Relaxed structures: TeOSe

In TeOSe, one Se atom in 8 was replaced by P or Sb. All runs used one cell of 24 atoms, in which the atoms and the lattice relaxed.

P substituting for Se in TeOSe (P21/m), 1 in 8, spin-polarized, relaxed in r2SCAN+D3(BJ):
24
Lattice="-3.1213 0 -7.8899 8.646 0 0.472 4.323 -7.4106 0.236" pbc="T T T"
Se -0.191 -2.804 -6.569
Se 4.268 -6.427 -6.471
Se 4.268 -2.837 -6.471
Se 8.455 -6.459 -6.097
Te 1.026 -0.911 -5.359
Te 5.349 -0.942 -5.123
Te 1.147 -4.632 -5
Te 5.553 -4.632 -4.794
O -0.264 -0.788 -3.945
O 3.966 -4.632 -3.713
O 1.52 -2.962 -3.683
O 4.059 -1.064 -3.709
O 5.905 -6.323 -3.533
O 5.905 -2.941 -3.533
O 8.24 -4.632 -3.374
O 10.166 -6.301 -3.212
Te 4.438 -6.514 -2.278
Te 4.438 -2.749 -2.278
Te 8.722 -6.412 -1.906
Te 8.722 -2.851 -1.906
Se 1.384 -0.931 -1.119
Se 5.707 -0.922 -0.883
Se 5.612 -4.632 -0.791
P 9.78 -4.632 -0.435

P substituting for Se in TeOSe (P21/m), 1 in 8, spin-polarized, relaxed in rVV10:
24
Lattice="-3.0067 0 -7.8703 8.5642 0 0.3776 4.2821 -7.6201 0.1888" pbc="T T T"
Se -0.122 -2.875 -6.65
Se 4.286 -6.622 -6.568
Se 4.286 -2.904 -6.568
Se 8.442 -6.65 -6.273
Te 1.124 -0.947 -5.294
Te 1.186 -4.763 -5.105
Te 5.406 -0.958 -5.106
Te 5.529 -4.763 -4.924
O -0.305 -0.844 -3.961
O 3.944 -4.763 -3.765
O 3.977 -1.061 -3.773
O 1.57 -2.957 -3.723
O 5.896 -6.591 -3.6
O 5.896 -2.935 -3.6
O 8.201 -4.763 -3.499
O 10.134 -6.568 -3.345
Te 4.396 -6.709 -2.314
Te 4.396 -2.816 -2.314
Te 8.667 -6.595 -1.997
Te 8.667 -2.93 -1.997
Se 1.409 -0.958 -1.051
Se 5.691 -0.947 -0.862
Se 5.615 -4.763 -0.828
P 9.783 -4.763 -0.53

P substituting for Se in TeOSe (P21/m), 1 in 8, spin-polarized, relaxed in r2SCAN+D3(BJ)-ATM:
24
Lattice="-3.1251 0 -7.9206 8.6953 0 0.4585 4.3477 -7.4126 0.2292" pbc="T T T"
Se -0.179 -2.804 -6.592
Se 4.311 -6.43 -6.506
Se 4.311 -2.836 -6.506
Se 8.516 -6.462 -6.133
Te 1.036 -0.911 -5.379
Te 5.384 -0.942 -5.15
Te 1.151 -4.633 -5.019
Te 5.588 -4.633 -4.826
O -0.254 -0.787 -3.967
O 4.003 -4.633 -3.744
O 1.531 -2.965 -3.695
O 4.093 -1.066 -3.738
O 5.944 -6.325 -3.559
O 5.944 -2.94 -3.559
O 8.295 -4.633 -3.405
O 10.226 -6.3 -3.237
Te 4.478 -6.515 -2.305
Te 4.478 -2.751 -2.305
Te 8.781 -6.416 -1.935
Te 8.781 -2.85 -1.935
Se 1.392 -0.931 -1.133
Se 5.74 -0.923 -0.904
Se 5.643 -4.633 -0.813
P 9.822 -4.633 -0.451

Sb substituting for Se in TeOSe (P21/m), 1 in 8, spin-polarized, relaxed in r2SCAN+D3(BJ):
24
Lattice="-3.041 0 -7.9566 8.6799 0 0.3754 4.3399 -7.5078 0.1877" pbc="T T T"
Se 4.364 -6.553 -6.621
Se -0.184 -2.8 -6.612
Se 4.364 -2.831 -6.621
Se 8.496 -6.585 -6.236
Te 0.98 -4.692 -5.327
Te 5.447 -4.692 -5.267
Te 1.212 -0.903 -5.082
Te 5.552 -0.974 -4.894
O -0.378 -0.714 -4.043
O 4.119 -4.692 -3.866
O 3.962 -1.163 -3.855
O 1.492 -2.577 -3.774
O 5.98 -6.712 -3.663
O 5.98 -2.673 -3.663
O 8.482 -4.692 -3.451
O 10.172 -6.808 -3.399
Te 4.487 -6.571 -2.423
Te 4.487 -2.813 -2.423
Te 8.825 -6.592 -1.994
Te 8.825 -2.793 -1.994
Se 5.763 -4.692 -1.048
Se 1.264 -0.853 -1.04
Se 5.604 -1.024 -0.852
Sb 10.45 -4.692 -0.572

Sb substituting for Se in TeOSe (P21/m), 1 in 8, spin-polarized, relaxed in rVV10:
24
Lattice="-2.9366 0 -7.9869 8.5967 0 0.2947 4.2984 -7.7146 0.1474" pbc="T T T"
Se 4.354 -6.731 -6.742
Se -0.112 -2.894 -6.706
Se 4.354 -2.912 -6.742
Se 8.485 -6.749 -6.411
Te 1.079 -4.822 -5.287
Te 5.466 -4.822 -5.295
Te 1.248 -0.93 -5.183
Te 5.546 -0.999 -5.035
O -0.352 -0.771 -4.08
O 4.037 -4.822 -3.935
O 3.947 -1.157 -3.932
O 5.973 -6.833 -3.752
O 5.973 -2.811 -3.752
O 1.54 -2.74 -3.823
O 8.343 -4.822 -3.572
O 10.137 -6.903 -3.529
Te 4.461 -6.754 -2.468
Te 4.461 -2.89 -2.468
Te 8.736 -6.766 -2.101
Te 8.736 -2.877 -2.101
Se 5.744 -4.822 -1.035
Se 1.327 -0.901 -1.043
Se 5.625 -1.027 -0.895
Sb 10.394 -4.822 -0.652

Sb substituting for Se in TeOSe (P21/m), 1 in 8, spin-polarized, relaxed in r2SCAN+D3(BJ)-ATM:
24
Lattice="-3.0285 0 -7.9969 8.7332 0 0.3433 4.3666 -7.5159 0.1716" pbc="T T T"
Se 4.425 -6.561 -6.681
Se 4.425 -2.834 -6.681
Se -0.172 -2.807 -6.641
Se 8.562 -6.588 -6.297
Te 0.992 -4.697 -5.36
Te 5.497 -4.697 -5.329
Te 1.233 -0.903 -5.106
Te 5.599 -0.976 -4.934
O -0.364 -0.71 -4.079
O 4.174 -4.697 -3.923
O 4.002 -1.169 -3.907
O 1.515 -2.567 -3.79
O 6.031 -6.731 -3.704
O 6.031 -2.664 -3.704
O 8.564 -4.697 -3.504
O 10.248 -6.828 -3.447
Te 4.532 -6.575 -2.474
Te 4.531 -2.82 -2.474
Te 8.9 -6.602 -2.046
Te 8.9 -2.793 -2.046
Se 5.81 -4.697 -1.099
Se 1.26 -0.844 -1.053
Se 5.627 -1.035 -0.881
Sb 10.531 -4.697 -0.625
